Computed properties of HgAlGaTe2Se2 (P1)

This crystal was modelled from HgGa2S2Se2 (P1) by replacing S by Te, then replacing 50% of the Ga by Al in an ordered pattern.

Method
VASP relaxed the cell in r2SCAN, with PBE PAW potentials (Al, Ga_d, Se, Te, Hg), a 450 eV cutoff, Gaussian smearing of 0.02 eV. A copy was also relaxed with the hybrid HSE06 (VASP) and PBEsol (GPAW).

Computing times, on virtual CPUs of a shared Intel Xeon server
Method | k-points | One run
r2SCAN (VASP) | 5×5×4 | not given
r2SCAN (GPAW) | 5×5×4 | 3.5 min on 4 CPUs
PBEsol (GPAW) | 5×5×4 | 2.5 min on 2 CPUs
SCAN (GPAW) | 5×5×4 | 3.7 min on 4 CPUs
HSE06 (VASP) | 3×3×2 | not given
One run is the wall time to compute the 7-atom cell from scratch, at fixed geometry with those k-points, plus any analysis of its bands, orbitals and charges, which differs between methods. Semilocal runs correct the energies, forces and stresses of HSE06 (VASP) for a coarse k-mesh, and a single run's time leaves them out.

Spin-orbit coupling is left out of the properties listed below, though the crystal holds Hg and Te. The HSE06 k-mesh is coarse, which can put its gap about 0.05 eV off.

Structure
Triclinic, P1 (No. 1), with a = 5.981 Å, b = 6.061 Å, c = 7.029 Å, α = 114.0°, β = 114.5°, γ = 90.2°
Te (0.883, 0.872, 0.286), (0.139, 0.608, 0.718)
Al (0.505, 0.487, 0.004)
Ga (0.731, 0.262, 0.501)
Se (0.599, 0.147, 0.739), (0.395, 0.403, 0.264)
Hg (0.000, 0.006, 0.996)

Properties
Property | r2SCAN | HSE06 | PBEsol
Band gap (eV) | 1.46 | 1.86 | 1.10
Formation energy (eV/atom) | −0.555 | −0.580 | −0.437
Volume per atom (Å³) | 29.59 | 29.60 | 28.53
Bulk modulus (GPa) | 33 | n/a | 32
Harmonic-mean electron mass (m_e) | 0.161 | 0.160 | 0.124
Harmonic-mean hole mass (m_e) | n/a | n/a | 0.25

In r2SCAN the gap is direct; the valence edge is mainly Te p and Se p. The hybrid DD-RSH-CAM in the program VASP has no result, as it needs a permittivity, and no sound one was reached.

Stability
At 0 K, PBEsol finds no imaginary vibration at the zone centre.